Relaxed structures: HfO2

The outermost plane of Hf on both faces of a (001) film of HfO2 was replaced by Si, V or Ta. The film has 15 atoms in its cell. They relaxed, at the in-plane lattice that an earlier step gave it.

A (001) film of HfO2, about 8 Å thick, relaxed in PBEsol (GPAW):
15
Lattice="4.8251 0 0 0 4.8251 0 0 0 19.3964" pbc="T T F"
O 3.816 1.009 6.492
O 1.009 3.816 6.492
Hf 2.413 2.413 6.673
Hf 0 0 7.951
O 1.473 1.473 8.099
O 3.352 3.352 8.099
O 3.886 0.939 9.698
Hf 2.413 2.413 9.698
O 0.939 3.886 9.698
O 1.473 1.473 11.298
O 3.352 3.352 11.298
Hf 0 0 11.446
Hf 2.413 2.413 12.723
O 3.816 1.009 12.904
O 1.009 3.816 12.904

A (001) film of HfO2, about 8 Å thick, with Si for the outermost Hf, relaxed in PBEsol (GPAW):
15
Lattice="4.8251 0 0 0 4.8251 0 0 0 19.3813" pbc="T T F"
O 3.56 1.265 6.65
O 1.265 3.56 6.65
Si 2.413 2.413 7.01
Hf 0 0 7.938
O 1.473 1.473 8.102
O 3.352 3.352 8.102
O 3.921 0.904 9.691
Hf 2.413 2.413 9.691
O 0.904 3.921 9.691
O 1.473 1.473 11.279
O 3.352 3.352 11.279
Hf 0 0 11.443
Si 2.413 2.413 12.371
O 3.56 1.265 12.731
O 1.265 3.56 12.731

A (001) film of HfO2, about 8 Å thick, with V for the outermost Hf, spin-polarized, relaxed in PBEsol (GPAW):
15
Lattice="4.8251 0 0 0 4.8251 0 0 0 19.3813" pbc="T T F"
O 3.664 1.161 6.622
O 1.161 3.664 6.622
V 2.413 2.413 6.877
Hf 0 0 7.983
O 1.453 1.453 8.121
O 3.372 3.372 8.121
O 3.903 0.922 9.691
Hf 2.413 2.413 9.691
O 0.922 3.903 9.691
O 1.453 1.453 11.26
O 3.372 3.372 11.26
Hf 0 0 11.399
V 2.413 2.413 12.505
O 3.664 1.161 12.76
O 1.161 3.664 12.76

A (001) film of HfO2, about 8 Å thick, with Ta for the outermost Hf, relaxed in PBEsol (GPAW):
15
Lattice="4.8251 0 0 0 4.8251 0 0 0 19.3813" pbc="T T F"
O 3.747 1.078 6.552
O 1.078 3.747 6.552
Ta 2.413 2.413 6.874
Hf 0 0 7.987
O 1.408 1.408 8.128
O 3.417 3.417 8.128
O 3.888 0.937 9.691
Hf 2.413 2.413 9.691
O 0.937 3.888 9.691
O 1.408 1.408 11.253
O 3.417 3.417 11.253
Hf 0 0 11.394
Ta 2.413 2.413 12.508
O 3.747 1.078 12.829
O 1.078 3.747 12.829
